Relaxed structures: ZnSiN2

Biaxial strain was applied to ZnSiN2 in the (0001) plane. Positive strain is tensile. Indices refer to the conventional cell of the ordered crystal (R-3m). The atoms and the rest of the lattice relaxed, so that the only stress is the imposed one.

ZnSiN2 (R-3m), -1% biaxial strain in the (0001) plane, relaxed in PBE (VASP):
{"group": "R-3m", "cell": {"a": 2.815, "c": 15.147}, "sites": [["N", "6c", 0, 0, 0.2336], ["Si", "3b", 0, 0, 0.5], ["Zn", "3a", 0, 0, 0]]}

ZnSiN2 (R-3m), -1% biaxial strain in the (0001) plane, relaxed in PBEsol (SIESTA):
{"group": "R-3m", "cell": {"a": 2.796, "c": 14.903}, "sites": [["N", "6c", 0, 0, 0.2348], ["Si", "3b", 0, 0, 0.5], ["Zn", "3a", 0, 0, 0]]}

ZnSiN2 (R-3m), -2% biaxial strain in the (0001) plane, relaxed in PBE (VASP):
{"group": "R-3m", "cell": {"a": 2.787, "c": 15.205}, "sites": [["N", "6c", 0, 0, 0.2336], ["Si", "3b", 0, 0, 0.5], ["Zn", "3a", 0, 0, 0]]}

ZnSiN2 (R-3m), -2% biaxial strain in the (0001) plane, relaxed in PBEsol (SIESTA):
{"group": "R-3m", "cell": {"a": 2.767, "c": 14.961}, "sites": [["N", "6c", 0, 0, 0.2347], ["Si", "3b", 0, 0, 0.5], ["Zn", "3a", 0, 0, 0]]}

ZnSiN2 (R-3m), -3% biaxial strain in the (0001) plane, relaxed in PBE (VASP):
{"group": "R-3m", "cell": {"a": 2.758, "c": 15.262}, "sites": [["N", "6c", 0, 0, 0.2335], ["Si", "3b", 0, 0, 0.5], ["Zn", "3a", 0, 0, 0]]}

ZnSiN2 (R-3m), -3% biaxial strain in the (0001) plane, relaxed in PBEsol (SIESTA):
{"group": "R-3m", "cell": {"a": 2.739, "c": 15.023}, "sites": [["N", "6c", 0, 0, 0.2346], ["Si", "3b", 0, 0, 0.5], ["Zn", "3a", 0, 0, 0]]}

ZnSiN2 (R-3m), -3% biaxial strain in the (0001) plane, other dimensions held, relaxed in PBE (VASP):
{"group": "R-3m", "cell": {"a": 2.758, "c": 15.089}, "sites": [["N", "6c", 0, 0, 0.2339], ["Si", "3b", 0, 0, 0.5], ["Zn", "3a", 0, 0, 0]]}

ZnSiN2 (R-3m), -3% biaxial strain in the (0001) plane, other dimensions held, relaxed in PBEsol (SIESTA):
{"group": "R-3m", "cell": {"a": 2.739, "c": 14.845}, "sites": [["N", "6c", 0, 0, 0.235], ["Si", "3b", 0, 0, 0.5], ["Zn", "3a", 0, 0, 0]]}
